Zn7S6Se (Imm2)

The starting structure is that of ZnS (F-43m), with 1/7 of the S replaced by Se in one ordered arrangement.

Method
r2SCAN: meta-GGA DFT (VASP), gave the structure
HSE06: hybrid DFT (VASP), at the r2SCAN geometry
PBEsol: plane-wave DFT (VASP), relaxed for itself

Computing times, on virtual CPUs of a shared Intel Xeon server
Method | k-points | One run
r2SCAN (VASP) | 7×7×7 | 4.7 min on 16 CPUs
PBEsol (VASP) | 7×7×7 | 4.1 min on 4 CPUs
mBJ (VASP) | 7×7×7 | 4.9 min on 4 CPUs
HSE06 (VASP) | 4×4×4 | 37 min on 16 CPUs
One run is the wall time to compute the 14-atom cell from scratch, at fixed geometry with those k-points, plus any analysis of its bands, orbitals and charges, which differs between methods.

The formation energy's elemental references include the S8 molecule.

Structure
data_Zn7S6Se
_symmetry_space_group_name_H-M 'Imm2'
_symmetry_Int_Tables_number 44
_cell_length_a 3.836
_cell_length_b 26.881
_cell_length_c 5.424
_cell_angle_alpha 90
_cell_angle_beta 90
_cell_angle_gamma 90
loop_
_atom_site_label
_atom_site_fract_x
_atom_site_fract_y
_atom_site_fract_z
S1 0 0.1447 0.7499
S2 0 0.4265 0.7499
S3 0 0.2856 0.7505
Zn1 0 0.3562 0.0028
Zn2 0 0.075 0.0044
Zn3 0.5 0 0.4793
Zn4 0 0.2151 0.0023
Se1 0 0 0.7512

Properties
Band gap (eV): r2SCAN gives 2.39, HSE06 gives 3.01, PBEsol gives 1.77
Formation energy (eV/atom): r2SCAN gives −0.960, PBEsol gives −0.790
Volume per atom (Å³): r2SCAN gives 19.97, PBEsol gives 19.66
Harmonic-mean electron mass (m_e): r2SCAN gives 0.184, PBEsol gives 0.156

In r2SCAN the gap is direct; the valence edge is mainly Se p and S p; the conduction edge is mainly Zn s and S s.

Experiment
The measured band gap is 3.28 eV (Sozanskyi et al., 2024; on samples of about this composition whose sites are disordered), while HSE06 gives 3.01 eV.

Stability
At 0 K, local-orbital LDA in the program SIESTA finds no imaginary vibration at the zone centre.